Triclinic ScAl3P4S12Se4 from first principles

ScAl3P4S12Se4 was built from AlPS3Se (P1) by replacing 25% of the Al by Ga in an ordered pattern, then replacing Ga by Sc.

Method
VASP relaxed the cell in r2SCAN, with PBE PAW potentials (Al, P, S, Sc_sv, Se), a 450 eV cutoff, Gaussian smearing of 0.02 eV. That geometry also served for the hybrid HSE06 (VASP).

Computing times, on virtual CPUs of a shared Intel Xeon server
Method | k-points | One run
r2SCAN (VASP) | 3×3×3 | 6.2 min on 6 CPUs
M11-L (VASP) | 3×3×3 | 18 min on 16 CPUs
HSE06 (VASP) | 2×2×2 | 14 min on 16 CPUs
One run is the wall time to compute the 24-atom cell from scratch, at fixed geometry with those k-points, plus any analysis of its bands, orbitals and charges, which differs between methods. Semilocal runs correct the energies, forces and stresses of HSE06 (VASP) for a coarse k-mesh, and a single run's time leaves them out.

The formation energy's elemental references include orthorhombic P and the S8 molecule. Optical values are for the mean permittivity over polarisations, from direct transitions, broadened by 0.1 eV or more, and lack excitons, local fields and phonons. They have a k-mesh of their own (4×4×4), which can leave them a few per cent off. For HSE06 they come from the transitions of r2SCAN, all moved by the difference between the direct gaps, which can jump by a few tenths of an eV where that gap changes its k-point or its bands. The onset of absorption is not the band gap. In tests on known crystals, it was typically 23% too low in PBEsol and 8% too low in r2SCAN, but 9% too high with the hybrid HSE06. The HSE06 k-mesh is coarse, which can put its gap about 0.05 eV off.

Structure
The crystal is triclinic, P1 (No. 1), with a = 8.504 Å, b = 8.554 Å, c = 9.916 Å, α = 114.7°, β = 115.0°, γ = 91.0°. Its sites are Sc (0.997, 0.920, 0.992); Al (0.761, 0.263, 0.510), (0.498, 0.487, 0.001), (0.240, 0.750, 0.486); P (0.873, 0.374, 0.247), (0.590, 0.634, 0.754), (0.402, 0.888, 0.258), (0.117, 0.131, 0.757); S (0.243, 0.363, 0.979), (0.989, 0.618, 0.459), (0.691, 0.869, 0.964), (0.513, 0.120, 0.482), (0.666, 0.267, 0.262), (0.396, 0.482, 0.745), (0.173, 0.775, 0.245), (0.917, 0.997, 0.755), (0.749, 0.382, 0.023), (0.487, 0.637, 0.527), (0.310, 0.914, 0.047), (0.010, 0.161, 0.543); Se (0.344, 0.009, 0.750), (0.090, 0.239, 0.250), (0.839, 0.534, 0.771), (0.614, 0.743, 0.273).

Properties
Property | r2SCAN | HSE06
Band gap (eV) | 2.03 | 2.75
Formation energy (eV/atom) | −0.709 | n/a
Volume per atom (Å³) | 24.07 | n/a
Onset of strong absorption (10 per μm), in eV | 3.22 | 3.72

In r2SCAN the gap is indirect; the valence edge is mainly S p and Se p; the conduction edge is mainly Sc d, P s and S p. The machine-learned potential SevenNet-0+D3(BJ) disagrees on the volume per atom, giving 22.38 Å³.

Stability
At 0 K, the machine-learned potential SevenNet-0+D3(BJ) finds no imaginary vibration at the zone centre.